Orthorhombic ZnHg2Te3 from first principles

ZnHg2Te3 was built from CdTe (P63mc) by replacing 66.7% of the Cd by Hg in an ordered pattern, then replacing Cd by Zn.

Method
The geometry is from r2SCAN (VASP, 450 eV cutoff) under symmetry constraints. Single-point runs followed with the hybrid HSE06 (VASP). Values from PBEsol (VASP) follow a separate relaxation.

Computing times, on virtual CPUs of a shared AMD EPYC server
Method | k-points | One run
r2SCAN (VASP) | 4×4×4 | not given
r2SCAN (GPAW) | 4×4×4 | 16 min on 8 CPUs
PBEsol (VASP) | 4×4×4 | not given
OFR2 (VASP) | 4×4×4 | not given
r2SCANh (VASP) | 2×2×2 | not given
HSE06 (VASP) | 2×2×2 | not given
One run is the wall time to compute the 12-atom cell from scratch, at fixed geometry with those k-points, plus any analysis of its bands, orbitals and charges, which differs between methods.

Spin-orbit coupling is left out of the properties listed below, though the crystal holds Hg and Te.

Structure
The crystal is orthorhombic (Cmc21). Its primitive cell in POSCAR format:
ZnHg2Te3
1.0
0 0 -7.4405
6.7896 3.9145 0
6.7944 -3.9228 0
Hg Zn Te
4 2 6
Direct
0.9989 0.3408 0.6594
0.9989 0.9925 0.3335
0.4989 0.3408 0.9998
0.4989 0.9925 0.674
0.0019 0.6667 0.0044
0.5019 0.6667 0.3289
0.6167 0.3497 0.6504
0.6438 0.6667 0.0188
0.6167 0.9836 0.3335
0.1167 0.3497 0.9999
0.1438 0.6667 0.3145
0.1167 0.9836 0.6829

Zn has 4 Te at 2.64 to 2.67 Å; Hg has 4 Te at 2.84 to 2.85 Å.

Properties
Property | Method and value
Band gap (eV) | r2SCAN gives 0.21, HSE06 gives 0.65, PBEsol gives 0.00
Formation energy (eV/atom) | r2SCAN gives −0.309, PBEsol gives −0.220
Volume per atom (Å³) | r2SCAN gives 33.01, PBEsol gives 32.18

The r2SCAN gap is so narrow that the bands may be crossed or inverted. In GPAW, r2SCAN gives a band gap of 0.31 eV.

Stability
At 0 K, the machine-learned potential PET-MAD-S 1.6+D3(BJ) finds no imaginary vibration at the zone centre.